CuGaSSe (Cc)

The starting structure is that of CuGaSe2 (I-42d), with 1/2 of the Se replaced by S in one ordered arrangement.

The geometry is from PBEsol (VASP, 500 eV cutoff) under symmetry constraints. Values from the machine-learned potential PET-OMat-S follow a separate relaxation.

Computing times, on virtual CPUs of a shared server
Method | k-points | One run
PBEsol (VASP) | 5×5×5 | 4.5 min on 1 CPU
PET-OMat-S | n/a | under 1 s on 1 CPU
One run is the wall time to compute the 8-atom cell from scratch, at fixed geometry with those k-points, plus any analysis of its bands, orbitals and charges, which differs between methods.

The formation energy's elemental references include the S8 molecule.

The crystal is monoclinic (Cc). Its primitive cell in fractional coordinates:
a, b, c = 5.428, 5.428, 6.633 Å; α, β, γ = 114.4°, 114.4°, 90.01°
S 0.1216 0.3705 0.2505
S 0.3705 0.1216 0.7505
Cu 0.0263 0.2455 0.4995
Cu 0.2455 0.0263 0.9995
Ga 0.4856 0.7471 0.5003
Ga 0.7471 0.4856 0.0003
Se 0.8822 0.6212 0.7497
Se 0.6212 0.8822 0.2497

Ga has 2 S at 2.31 and 2 Se at 2.41 to 2.42 Å; Cu has 2 S at 2.25 to 2.26 and 2 Se at 2.40 to 2.41 Å.

Property | Method and value
Band gap (eV) | PBEsol gives 0.50
Formation energy (eV/atom) | PBEsol gives −0.534, PET-OMat-S gives −0.523
Volume per atom (Å³) | PBEsol gives 19.83, PET-OMat-S gives 20.77
Bulk modulus (GPa) | PET-OMat-S gives 67
Harmonic-mean electron mass (m_e) | PBEsol gives 0.082
Harmonic-mean hole mass (m_e) | PBEsol gives 0.23

In PBEsol the gap is direct. In GPAW, PBEsol gives a band gap of 0.42 eV.

At 0 K, PET-OMat-S finds no imaginary vibration in a supercell of 64 atoms.